Relaxed structures: Co7Si

In Co7Si, one Si atom in 4 was replaced by Al, Ge or Sb. All runs used one cell of 32 atoms, in which the atoms and the lattice relaxed.

Co7Si (Fm-3m), spin-polarized, relaxed in PBEsol:
{"group": "Fm-3m", "cell": {"a": 6.917}, "sites": [["Co", "4a", 0, 0, 0], ["Co", "24d", 0, 0.25, 0.25], ["Si", "4b", 0, 0, 0.5]]}

Co7Si (Fm-3m), spin-polarized, relaxed in r2SCAN (doubtful):
{"group": "Fm-3m", "cell": {"a": 7.02}, "sites": [["Co", "4a", 0, 0, 0], ["Co", "24d", 0, 0.25, 0.25], ["Si", "4b", 0, 0, 0.5]]}

Al substituting for Si in Co7Si (Fm-3m), 1 in 4, spin-polarized, relaxed in PBEsol:
{"group": "Pm-3m", "cell": {"a": 6.934}, "sites": [["Al", "1b", 0.5, 0.5, 0.5], ["Co", "1a", 0, 0, 0], ["Co", "3c", 0, 0.5, 0.5], ["Co", "12i", 0, 0.2497, 0.2497], ["Co", "12j", 0.2466, 0.2466, 0.5], ["Si", "3d", 0, 0, 0.5]]}

Al substituting for Si in Co7Si (Fm-3m), 1 in 4, spin-polarized, relaxed in r2SCAN:
{"group": "Pm-3m", "cell": {"a": 7.035}, "sites": [["Al", "1b", 0.5, 0.5, 0.5], ["Co", "1a", 0, 0, 0], ["Co", "3c", 0, 0.5, 0.5], ["Co", "12i", 0, 0.2493, 0.2493], ["Co", "12j", 0.2467, 0.2467, 0.5], ["Si", "3d", 0, 0, 0.5]]}

Ge substituting for Si in Co7Si (Fm-3m), 1 in 4, spin-polarized, relaxed in PBEsol:
{"group": "Pm-3m", "cell": {"a": 6.934}, "sites": [["Co", "1a", 0, 0, 0], ["Co", "3c", 0, 0.5, 0.5], ["Co", "12i", 0, 0.2498, 0.2498], ["Co", "12j", 0.2468, 0.2468, 0.5], ["Ge", "1b", 0.5, 0.5, 0.5], ["Si", "3d", 0, 0, 0.5]]}

Ge substituting for Si in Co7Si (Fm-3m), 1 in 4, spin-polarized, relaxed in r2SCAN (doubtful):
{"group": "Pm-3m", "cell": {"a": 7.04}, "sites": [["Co", "1a", 0, 0, 0], ["Co", "3c", 0, 0.5, 0.5], ["Co", "12i", 0, 0.2493, 0.2493], ["Co", "12j", 0.247, 0.247, 0.5], ["Ge", "1b", 0.5, 0.5, 0.5], ["Si", "3d", 0, 0, 0.5]]}

Sb substituting for Si in Co7Si (Fm-3m), 1 in 4, spin-polarized, relaxed in PBEsol:
{"group": "Pm-3m", "cell": {"a": 6.975}, "sites": [["Co", "1a", 0, 0, 0], ["Co", "3c", 0, 0.5, 0.5], ["Co", "12i", 0, 0.2491, 0.2491], ["Co", "12j", 0.2404, 0.2404, 0.5], ["Sb", "1b", 0.5, 0.5, 0.5], ["Si", "3d", 0, 0, 0.5]]}

Sb substituting for Si in Co7Si (Fm-3m), 1 in 4, spin-polarized, relaxed in r2SCAN (doubtful):
{"group": "Pm-3m", "cell": {"a": 7.088}, "sites": [["Co", "1a", 0, 0, 0], ["Co", "3c", 0, 0.5, 0.5], ["Co", "12i", 0, 0.248, 0.248], ["Co", "12j", 0.241, 0.241, 0.5], ["Sb", "1b", 0.5, 0.5, 0.5], ["Si", "3d", 0, 0, 0.5]]}
